Relaxed structures: Mg2Sn

Hydrostatic pressure was applied to Mg2Sn. The atoms and the lattice relaxed at each pressure.

Mg2Sn (Fm-3m), at 0.5 GPa, relaxed in LAK (VASP):
{"group": "Fm-3m", "cell": {"a": 6.808}, "sites": [["Mg", "8c", 0.25, 0.25, 0.25], ["Sn", "4a", 0, 0, 0]]}

Mg2Sn (Fm-3m), at 1 GPa, relaxed in LAK (VASP):
{"group": "Fm-3m", "cell": {"a": 6.783}, "sites": [["Mg", "8c", 0.25, 0.25, 0.25], ["Sn", "4a", 0, 0, 0]]}

Mg2Sn (Fm-3m), at 1.5 GPa, relaxed in PBEsol (VASP):
{"group": "Fm-3m", "cell": {"a": 6.67}, "sites": [["Mg", "8c", 0.25, 0.25, 0.25], ["Sn", "4a", 0, 0, 0]]}

Mg2Sn (Fm-3m), at 1.5 GPa, relaxed in LDA (GPAW):
{"group": "Fm-3m", "cell": {"a": 6.594}, "sites": [["Mg", "8c", 0.25, 0.25, 0.25], ["Sn", "4a", 0, 0, 0]]}

Mg2Sn (Fm-3m), at 1.5 GPa, relaxed in LAK (VASP):
{"group": "Fm-3m", "cell": {"a": 6.76}, "sites": [["Mg", "8c", 0.25, 0.25, 0.25], ["Sn", "4a", 0, 0, 0]]}
